Relaxed structures: Mo3PbO8

In Mo3PbO8, every Mo atom was replaced by Ge or Sn. Each began in the structure of Mo3PbO8, and the atoms and the lattice relaxed within its symmetry.

PbGe3O8 (Immm), relaxed in r2SCAN (VASP):
{"group": "Immm", "cell": {"a": 6.031, "b": 6.38, "c": 6.548}, "sites": [["Ge", "2c", 0, 0, 0.5], ["Ge", "4e", 0.247, 0.5, 0.5], ["O", "4i", 0, 0, 0.1866], ["O", "4j", 0, 0.5, 0.3204], ["O", "8n", 0.2241, 0.2025, 0.5], ["Pb", "2d", 0, 0.5, 0]]}

Sn3PbO8 (Immm), relaxed in r2SCAN (VASP):
{"group": "Immm", "cell": {"a": 6.517, "b": 6.805, "c": 6.826}, "sites": [["O", "4i", 0, 0, 0.1923], ["O", "4j", 0, 0.5, 0.3126], ["O", "8n", 0.2396, 0.1977, 0.5], ["Pb", "2d", 0, 0.5, 0], ["Sn", "2c", 0, 0, 0.5], ["Sn", "4e", 0.2493, 0, 0]]}

Sn3PbO8 (Immm), held on the lattice of Mo3PbO8, relaxed in r2SCAN (VASP):
{"group": "Immm", "cell": {"a": 6.528, "b": 6.674, "c": 6.913}, "sites": [["O", "4i", 0, 0, 0.1922], ["O", "4j", 0, 0.5, 0.3122], ["O", "8n", 0.2397, 0.1968, 0.5], ["Pb", "2d", 0, 0.5, 0], ["Sn", "2c", 0, 0, 0.5], ["Sn", "4e", 0.2493, 0, 0]]}

Sn3PbO8 (Immm), held on the lattice of Mo3PbO8, relaxed in PBEsol (VASP):
{"group": "Immm", "cell": {"a": 6.427, "b": 6.656, "c": 6.91}, "sites": [["O", "4i", 0, 0, 0.1929], ["O", "4j", 0, 0.5, 0.3115], ["O", "8n", 0.2402, 0.1972, 0.5], ["Pb", "2d", 0, 0.5, 0], ["Sn", "2c", 0, 0, 0.5], ["Sn", "4e", 0.2493, 0, 0]]}
